Relaxed structures: SnS2

Sheets with different numbers of (0001) layers were taken from layered SnS2, stacked as in the bulk. Each sheet stands free in vacuum, and its atoms and in-plane lattice relaxed.

A sheet of SnS2 (P-3m1), 2 layers, relaxed in PBE+D3(BJ) (Quantum ESPRESSO):
6
Lattice="3.667 0 0 -1.8335 3.1757 0 0 0 21.7408" pbc="T T F"
S 1.833 1.059 6.477
Sn 0 0 7.961
S 0 2.117 9.441
S 1.833 1.059 12.3
Sn 0 0 13.78
S 0 2.117 15.263
